Tetragonal Hf3Ta3NbC7 from first principles

The starting structure is that of TaC (Fm-3m), with 3/7 of the Ta replaced by Hf and 1/7 of the Ta replaced by Nb in one ordered arrangement.

Structure relaxed by r2SCAN in the program VASP. Relaxed separately: PBEsol (VASP), the machine-learned potential PET-MAD-S 1.6 and BEEF-vdW (VASP).

Computing times, on virtual CPUs of a shared Intel Xeon server
Method | k-points | One run
r2SCAN (VASP) | 10×10×10 | 2.2 min on 16 CPUs
PBEsol (VASP) | 10×10×10 | 3 min on 6 CPUs
BEEF-vdW (VASP) | 10×10×10 | 3.1 min on 8 CPUs
PET-MAD-S 1.6 | n/a | under 1 s on 1 CPU
One run is the wall time to compute the 14-atom cell from scratch, at fixed geometry with those k-points, plus any analysis of its bands, orbitals and charges, which differs between methods.

The formation energy's elemental references include diamond-cubic C. BEEF-vdW is a GGA with nonlocal correlation for dispersion forces, fitted with surface chemistry in mind. The density of states is a broadened average over interpolated bands, and can be 20% or more from the value at the Fermi level itself.

Method | Formation energy (eV/atom) | Bulk modulus (GPa) | Density of states within 0.4 eV of E_F (states/eV per atom)
r2SCAN | −0.929 | n/a | 0.25
PBEsol | −0.833 | n/a | 0.27
PET-MAD-S 1.6 | −0.904 | 243 | n/a
BEEF-vdW | −0.799 | n/a | 0.28

At 0 K, PET-MAD-S 1.6 finds no imaginary vibration in a supercell of 56 atoms.

The crystal is tetragonal (I4mm). Its primitive cell in extended XYZ format, in Å:
14
Lattice="0 -3.2098 0 -3.2098 0 0 1.6049 -1.6049 -15.8486" pbc="T T T"
C 0 -3.21 -2.258
C -1.605 -1.605 -4.511
C 0 -3.21 -6.749
C -1.605 -1.605 -9.123
C 0 -3.21 -11.375
C -1.605 -1.605 -13.577
C 0 -3.21 -15.806
Nb -1.605 -1.605 -15.826
Hf -1.605 -1.605 -2.231
Hf -1.605 -1.605 -6.793
Hf 0 -3.21 -9.081
Ta 0 -3.21 -4.513
Ta -1.605 -1.605 -11.342
Ta 0 -3.21 -13.604